HfPdGe (P4/nmm)

This crystal was built from VPdGe (P4/nmm; itself made from PdNiGe by substitution) by replacing V by Hf.

How was it computed?
Structure relaxed by r2SCAN in the program VASP. Relaxed separately: PBE (VASP) and the machine-learned potential PET-OMAD-S.

Computing times, on virtual CPUs of a shared server
Method | k-points | One run
r2SCAN (VASP) | 11×11×6 | 4.8 min on 1 CPU
PBE (VASP) | 11×11×6 | 2.7 min on 1 CPU
rSCAN (VASP) | 11×11×6 | 5.7 min on 1 CPU
PET-OMAD-S | n/a | under 1 s on 1 CPU
One run is the wall time to compute the 6-atom cell from scratch, at fixed geometry with those k-points, plus any analysis of its bands, orbitals and charges, which differs between methods.

A machine-learned potential finds that this structure, once disturbed, distorts and gains at least 243 meV per atom. The density of states is a broadened average over interpolated bands, and can be 20% or more from the value at the Fermi level itself.

What does the calculation predict?
Property | r2SCAN | PBE | PET-OMAD-S
Formation energy (eV/atom) | −0.317 | −0.325 | −0.377
Volume per atom (Å³) | 18.09 | 18.52 | 17.65
Density of states at E_F (states/eV per atom) | 0.68 | 0.74 | n/a

It has no band gap in r2SCAN, and the states at the Fermi level are mainly Hf d and Pd d.

What is known of its stability?
At 0 K, PET-OMAD-S finds it unstable against strain.

Where are the atoms?
The crystal is tetragonal (P4/nmm). Its primitive cell in extended XYZ format, in Å:
6
Lattice="4.036 0 0 0 4.036 0 0 0 6.6636" pbc="T T T"
Hf 2.018 2.018 0
Hf 0 0 0
Ge 2.018 0 2.072
Ge 0 2.018 4.591
Pd 2.018 0 4.601
Pd 0 2.018 2.063